Relaxed structures: SnSi5C6

One point defect at a time was put into SnSi5C6: C vacancy (site 3 of 6); C-on-Si antisite (site 1 of 5); Si vacancy (site 3 of 5). The perfect cell has 36 atoms. Its lattice was held, and the atoms relaxed.

A neutral C vacancy (site 3 of 6) in SnSi5C6 (P3m1), 36-atom cell, spin-polarized, relaxed in PBE (GPAW):
{"group": "P31m", "cell": {"a": 5.509, "c": 15.696}, "sites": [["C", "1a", 0, 0, 0.0323], ["C", "2b", "1/3", "2/3", 0.031], ["C", "2b", "1/3", "2/3", 0.7124], ["C", "3c", 0, 0.3308, 0.5534], ["C", "3c", 0, 0.3336, 0.1918], ["C", "3c", 0, 0.6664, 0.3944], ["C", "3c", 0, 0.6686, 0.8686], ["Si", "1a", 0, 0, 0.1537], ["Si", "1a", 0, 0, 0.8204], ["Si", "2b", "1/3", "2/3", 0.153], ["Si", "2b", "1/3", "2/3", 0.8322], ["Si", "3c", 0, 0.3431, 0.6751], ["Si", "3c", 0, 0.6672, 0.5134], ["Si", "3c", 0, 0.6695, 0.9908], ["Sn", "3c", 0, 0.3333, 0.3337]]}

A neutral C-on-Si antisite (site 1 of 5) in SnSi5C6 (P3m1), 36-atom cell, relaxed in PBE (GPAW):
{"group": "P31m", "cell": {"a": 5.509, "c": 15.696}, "sites": [["C", "1a", 0, 0, 0.0339], ["C", "1a", 0, 0, 0.7255], ["C", "1a", 0, 0, 0.8303], ["C", "2b", "1/3", "2/3", 0.0285], ["C", "2b", "1/3", "2/3", 0.7113], ["C", "3c", 0, 0.3303, 0.5535], ["C", "3c", 0, 0.3341, 0.1911], ["C", "3c", 0, 0.6665, 0.3938], ["C", "3c", 0, 0.7062, 0.8668], ["Si", "1a", 0, 0, 0.1541], ["Si", "2b", "1/3", "2/3", 0.1517], ["Si", "2b", "1/3", "2/3", 0.8307], ["Si", "3c", 0, 0.3304, 0.6755], ["Si", "3c", 0, 0.6663, 0.5131], ["Si", "3c", 0, 0.6753, 0.9896], ["Sn", "3c", 0, 0.3336, 0.3333]]}
